Relaxed structures: Lu2SSe2

A uniaxial stress strained Lu2SSe2 along [001]. Positive strain is tensile. Indices refer to the conventional cell of the ordered crystal (Immm). The atoms and the rest of the lattice relaxed, so that the only stress is the imposed one.

Lu2SSe2 (Immm), -2% uniaxial strain along [001], relaxed in r2SCAN (VASP):
{"group": "Immm", "cell": {"a": 3.903, "b": 5.581, "c": 11.775}, "sites": [["Lu", "4i", 0, 0, 0.158], ["S", "2b", 0, 0.5, 0.5], ["Se", "4j", 0, 0.5, 0.1743]]}

Lu2SSe2 (Immm), -2% uniaxial strain along [001], relaxed in PBEsol (VASP):
{"group": "Immm", "cell": {"a": 3.852, "b": 5.537, "c": 11.574}, "sites": [["Lu", "4i", 0, 0, 0.1593], ["S", "2b", 0, 0.5, 0.5], ["Se", "4j", 0, 0.5, 0.1703]]}

Lu2SSe2 (Immm), -1% uniaxial strain along [001], relaxed in r2SCAN (VASP):
{"group": "Immm", "cell": {"a": 3.897, "b": 5.574, "c": 11.895}, "sites": [["Lu", "4i", 0, 0, 0.1571], ["S", "2b", 0, 0.5, 0.5], ["Se", "4j", 0, 0.5, 0.1762]]}

Lu2SSe2 (Immm), -1% uniaxial strain along [001], relaxed in PBEsol (VASP):
{"group": "Immm", "cell": {"a": 3.845, "b": 5.531, "c": 11.692}, "sites": [["Lu", "4i", 0, 0, 0.1585], ["S", "2b", 0, 0.5, 0.5], ["Se", "4j", 0, 0.5, 0.1722]]}

Lu2SSe2 (Immm), +1% uniaxial strain along [001], relaxed in r2SCAN (VASP):
{"group": "Immm", "cell": {"a": 3.885, "b": 5.559, "c": 12.135}, "sites": [["Lu", "4i", 0, 0, 0.1558], ["S", "2b", 0, 0.5, 0.5], ["Se", "4j", 0, 0.5, 0.1796]]}

Lu2SSe2 (Immm), +1% uniaxial strain along [001], relaxed in PBEsol (VASP):
{"group": "Immm", "cell": {"a": 3.834, "b": 5.518, "c": 11.928}, "sites": [["Lu", "4i", 0, 0, 0.1569], ["S", "2b", 0, 0.5, 0.5], ["Se", "4j", 0, 0.5, 0.176]]}

Lu2SSe2 (Immm), +2% uniaxial strain along [001], relaxed in r2SCAN (VASP):
{"group": "Immm", "cell": {"a": 3.879, "b": 5.55, "c": 12.255}, "sites": [["Lu", "4i", 0, 0, 0.1551], ["S", "2b", 0, 0.5, 0.5], ["Se", "4j", 0, 0.5, 0.1814]]}

Lu2SSe2 (Immm), +2% uniaxial strain along [001], relaxed in PBEsol (VASP):
{"group": "Immm", "cell": {"a": 3.828, "b": 5.511, "c": 12.047}, "sites": [["Lu", "4i", 0, 0, 0.1561], ["S", "2b", 0, 0.5, 0.5], ["Se", "4j", 0, 0.5, 0.1779]]}

Lu2SSe2 (Immm), +2% uniaxial strain along [001], other dimensions held, relaxed in r2SCAN (VASP):
{"group": "Immm", "cell": {"a": 3.89, "b": 5.567, "c": 12.255}, "sites": [["Lu", "4i", 0, 0, 0.1551], ["S", "2b", 0, 0.5, 0.5], ["Se", "4j", 0, 0.5, 0.1817]]}

Lu2SSe2 (Immm), +2% uniaxial strain along [001], other dimensions held, relaxed in PBEsol (VASP):
{"group": "Immm", "cell": {"a": 3.839, "b": 5.525, "c": 12.047}, "sites": [["Lu", "4i", 0, 0, 0.1561], ["S", "2b", 0, 0.5, 0.5], ["Se", "4j", 0, 0.5, 0.1782]]}
